Relaxed structures: BaHfP2

In BaHfP2, every Hf atom was replaced by Ti, Nb or Ta. Each began in the structure of BaHfP2, and the atoms and the lattice relaxed within its symmetry.

BaHfP2 (R-3m), relaxed in r2SCAN (our DFT code):
{"group": "R-3m", "cell": {"a": 3.965, "c": 21.658}, "sites": [["Ba", "3a", 0, 0, 0], ["Hf", "3b", 0, 0, 0.5], ["P", "6c", 0, 0, 0.2316]]}

BaHfP2 (R-3m), relaxed in PBEsol (our DFT code):
{"group": "R-3m", "cell": {"a": 3.899, "c": 21.445}, "sites": [["Ba", "3a", 0, 0, 0], ["Hf", "3b", 0, 0, 0.5], ["P", "6c", 0, 0, 0.2322]]}

BaHfP2 (R-3m), relaxed in r2SCAN+SOC (our DFT code):
{"group": "R-3m", "cell": {"a": 3.964, "c": 21.65}, "sites": [["Ba", "3a", 0, 0, 0], ["Hf", "3b", 0, 0, 0.5], ["P", "6c", 0, 0, 0.2315]]}

BaHfP2 (R-3m), relaxed in OFR2 (VASP):
{"group": "R-3m", "cell": {"a": 3.926, "c": 21.444}, "sites": [["Ba", "3a", 0, 0, 0], ["Hf", "3b", 0, 0, 0.5], ["P", "6c", 0, 0, 0.232]]}

BaHfP2 (R-3m), relaxed in HSE06 (our DFT code):
{"group": "R-3m", "cell": {"a": 3.965, "c": 21.58}, "sites": [["Ba", "3a", 0, 0, 0], ["Hf", "3b", 0, 0, 0.5], ["P", "6c", 0, 0, 0.232]]}

BaTiP2 (R-3m), relaxed in PBEsol (our DFT code):
{"group": "R-3m", "cell": {"a": 3.784, "c": 21.007}, "sites": [["Ba", "3a", 0, 0, 0], ["P", "6c", 0, 0, 0.2282], ["Ti", "3b", 0, 0, 0.5]]}

BaTiP2 (R-3m), relaxed in r2SCAN+SOC (our DFT code):
{"group": "R-3m", "cell": {"a": 3.857, "c": 21.219}, "sites": [["Ba", "3a", 0, 0, 0], ["P", "6c", 0, 0, 0.228], ["Ti", "3b", 0, 0, 0.5]]}

BaTiP2 (R-3m), relaxed in OFR2 (VASP):
{"group": "R-3m", "cell": {"a": 3.825, "c": 21.027}, "sites": [["Ba", "3a", 0, 0, 0], ["P", "6c", 0, 0, 0.2284], ["Ti", "3b", 0, 0, 0.5]]}

BaTiP2 (R-3m), relaxed in HSE06 (our DFT code):
{"group": "R-3m", "cell": {"a": 3.841, "c": 21.121}, "sites": [["Ba", "3a", 0, 0, 0], ["P", "6c", 0, 0, 0.228], ["Ti", "3b", 0, 0, 0.5]]}

BaNbP2 (R-3m), relaxed in PBEsol (our DFT code):
{"group": "R-3m", "cell": {"a": 3.731, "c": 21.504}, "sites": [["Ba", "3a", 0, 0, 0], ["Nb", "3b", 0, 0, 0.5], ["P", "6c", 0, 0, 0.2314]]}

BaNbP2 (R-3m), relaxed in r2SCAN+SOC (our DFT code):
{"group": "R-3m", "cell": {"a": 3.8, "c": 21.675}, "sites": [["Ba", "3a", 0, 0, 0], ["Nb", "3b", 0, 0, 0.5], ["P", "6c", 0, 0, 0.2307]]}

BaNbP2 (R-3m), relaxed in OFR2 (VASP):
{"group": "R-3m", "cell": {"a": 3.767, "c": 21.488}, "sites": [["Ba", "3a", 0, 0, 0], ["Nb", "3b", 0, 0, 0.5], ["P", "6c", 0, 0, 0.2313]]}

BaNbP2 (R-3m), relaxed in HSE06 (our DFT code):
{"group": "R-3m", "cell": {"a": 3.765, "c": 21.61}, "sites": [["Ba", "3a", 0, 0, 0], ["Nb", "3b", 0, 0, 0.5], ["P", "6c", 0, 0, 0.231]]}

BaTaP2 (R-3m), relaxed in PBEsol (our DFT code):
{"group": "R-3m", "cell": {"a": 3.731, "c": 21.435}, "sites": [["Ba", "3a", 0, 0, 0], ["P", "6c", 0, 0, 0.231], ["Ta", "3b", 0, 0, 0.5]]}

BaTaP2 (R-3m), relaxed in r2SCAN+SOC (our DFT code):
{"group": "R-3m", "cell": {"a": 3.791, "c": 21.605}, "sites": [["Ba", "3a", 0, 0, 0], ["P", "6c", 0, 0, 0.2302], ["Ta", "3b", 0, 0, 0.5]]}

BaTaP2 (R-3m), relaxed in OFR2 (VASP):
{"group": "R-3m", "cell": {"a": 3.765, "c": 21.416}, "sites": [["Ba", "3a", 0, 0, 0], ["P", "6c", 0, 0, 0.2308], ["Ta", "3b", 0, 0, 0.5]]}

BaTaP2 (R-3m), relaxed in HSE06 (our DFT code):
{"group": "R-3m", "cell": {"a": 3.769, "c": 21.548}, "sites": [["Ba", "3a", 0, 0, 0], ["P", "6c", 0, 0, 0.2307], ["Ta", "3b", 0, 0, 0.5]]}

BaTiP2 (R-3m), held on the lattice of BaHfP2, relaxed in r2SCAN (our DFT code):
{"group": "R-3m", "cell": {"a": 3.966, "c": 21.657}, "sites": [["Ba", "3a", 0, 0, 0], ["P", "6c", 0, 0, 0.2272], ["Ti", "3b", 0, 0, 0.5]]}

BaTiP2 (R-3m), held on the lattice of BaHfP2, relaxed in PBEsol (our DFT code):
{"group": "R-3m", "cell": {"a": 3.899, "c": 21.445}, "sites": [["Ba", "3a", 0, 0, 0], ["P", "6c", 0, 0, 0.2273], ["Ti", "3b", 0, 0, 0.5]]}

BaTiP2 (R-3m), held on the lattice of BaHfP2, relaxed in r2SCAN+SOC (our DFT code):
{"group": "R-3m", "cell": {"a": 3.964, "c": 21.65}, "sites": [["Ba", "3a", 0, 0, 0], ["P", "6c", 0, 0, 0.2272], ["Ti", "3b", 0, 0, 0.5]]}

BaTiP2 (R-3m), held on the lattice of BaHfP2, relaxed in OFR2 (VASP):
{"group": "R-3m", "cell": {"a": 3.926, "c": 21.445}, "sites": [["Ba", "3a", 0, 0, 0], ["P", "6c", 0, 0, 0.2277], ["Ti", "3b", 0, 0, 0.5]]}

BaTiP2 (R-3m), held on the lattice of BaHfP2, relaxed in HSE06 (our DFT code):
{"group": "R-3m", "cell": {"a": 3.965, "c": 21.581}, "sites": [["Ba", "3a", 0, 0, 0], ["P", "6c", 0, 0, 0.227], ["Ti", "3b", 0, 0, 0.5]]}
